Relaxed structures: CrO3

The amount of N in CrO3 was varied, by putting it in place of one O atom (site 1 of 3) in cells of 32 and 8 atoms. In each cell the atoms and the lattice relaxed.

N substituting for O (site 1 of 3) in CrO3 (Ama2), 4.17% N, spin-polarized, relaxed in PBE+D3(BJ) (VASP):
32
Lattice="-5.7668 -0.0351 4.7412 -5.7668 0.0351 -4.7412 0 -8.4635 0.0646" pbc="T T T"
O -5.769 -4.192 -4.14
Cr -7.209 -7.559 -2.285
Cr -4.353 -0.859 -2.337
O -8.638 -8.423 -1.766
O -5.779 -8.423 -1.766
O -4.43 -2.337 -1.764
O -2.908 -0.098 -1.724
O -7.209 -6.122 -1.609
O -4.339 -5.177 -1.508
O -7.209 -3.225 -1.505
Cr -10.079 -5.053 0.067
Cr -4.338 -5.053 0.067
Cr -1.442 -3.377 0.062
Cr -7.209 -3.337 0.07
O -8.646 -4.188 0.611
O -5.771 -4.188 0.611
O -2.881 -4.227 0.601
O -10.057 -6.516 0.678
O -4.36 -6.516 0.678
O -7.209 -1.87 0.685
O -1.442 -1.914 0.673
O -10.056 -0.971 0.825
O -4.361 -0.971 0.825
O -1.442 -7.413 0.88
N -7.209 -7.635 0.96
Cr -4.297 -0.894 2.404
Cr -7.209 -7.739 2.574
O -7.209 -6.182 2.97
O -4.22 -2.372 2.977
O -5.742 -0.134 3.017
O -4.312 -5.212 3.234
O -7.209 -3.294 3.226

N substituting for O (site 1 of 3) in CrO3 (Ama2), 16.7% N, spin-polarized, relaxed in PBE+D3(BJ) (VASP):
8
Lattice="0 0.0138 -4.6581 0 -4.2283 -2.3161 -5.8122 0 0" pbc="T T T"
N -1.453 -3.236 -6.142
Cr -1.453 -3.385 -4.528
O -1.453 -1.829 -4.11
O -4.359 -0.92 -3.868
Cr -4.359 -0.848 -2.287
O -4.359 -2.335 -1.729
O -5.811 -0.037 -1.732
O -2.908 -0.037 -1.732
